Crystal record: Ti2V10Cr3Mo (Pmmm)

Ti2V10Cr3Mo was derived from TiV5W2 (I4/mmm) by replacing W by Mo, then replacing 75% of the Mo by Cr in an ordered pattern.

How was it computed?
The geometry is from r2SCAN (500 eV cutoff) under symmetry constraints. Values from the hybrid HSE06 and PBEsol follow a separate relaxation.

Computing times, on virtual CPUs of a shared AMD EPYC server
Method | k-points | One run
r2SCAN | 5×5×5 | 73 s on 1 CPU
PBEsol | 5×5×5 | 55 s on 1 CPU
r2SCAN (second run) | 5×5×5 | 53 s on 1 CPU
HSE06 | 5×5×5 | 69 s on 8 CPUs
HISS | 5×5×5 | 88 s on 8 CPUs
One run is the wall time to compute the 16-atom cell from scratch, at fixed geometry with those k-points, plus any analysis of its bands, orbitals and charges, which differs between methods.

The properties listed below are for a state with no moment on Cr. HSE06 tends to make a metal's bands too wide and its moments too large, so a GGA is often nearer to measurement. The density of states is a broadened average over interpolated bands, and can be 20% or more from the value at the Fermi level itself. The k-mesh alone can make changes of about 3% in the density of states, so its trend here is hardly resolved.

Where are the atoms?
data_Ti2V10Cr3Mo
_symmetry_space_group_name_H-M 'Pmmm'
_symmetry_Int_Tables_number 47
_cell_length_a 5.974
_cell_length_b 5.983
_cell_length_c 5.984
_cell_angle_alpha 90
_cell_angle_beta 90
_cell_angle_gamma 90
loop_
_atom_site_label
_atom_site_fract_x
_atom_site_fract_y
_atom_site_fract_z
Ti1 0 0 0
Ti2 0.5 0.5 0.5
V1 0 0.5 0
V2 0.5 0 0.5
V3 0.2463 0.2461 0.2541
Cr1 0.5 0 0
Cr2 0 0.5 0.5
Cr3 0 0 0.5
Mo1 0.5 0.5 0

What does the calculation predict?
Property | Method and value
Formation energy (eV/atom) | r2SCAN gives 0.077, HSE06 gives 0.242, PBEsol gives 0.016
Volume per atom (Å³) | r2SCAN gives 13.37, HSE06 gives 13.17, PBEsol gives 13.05
Bulk modulus (GPa) | PBEsol gives 201
Density of states within 0.4 eV of E_F (states/eV per atom) | r2SCAN gives 1.41, HSE06 gives 1.10, PBEsol gives 1.43

It has no band gap in r2SCAN. It has none in HSE06 or HISS either.

What is known of its stability?
At 0 K, PBEsol finds no imaginary vibration at the zone centre. In r2SCAN it is unstable against its elements.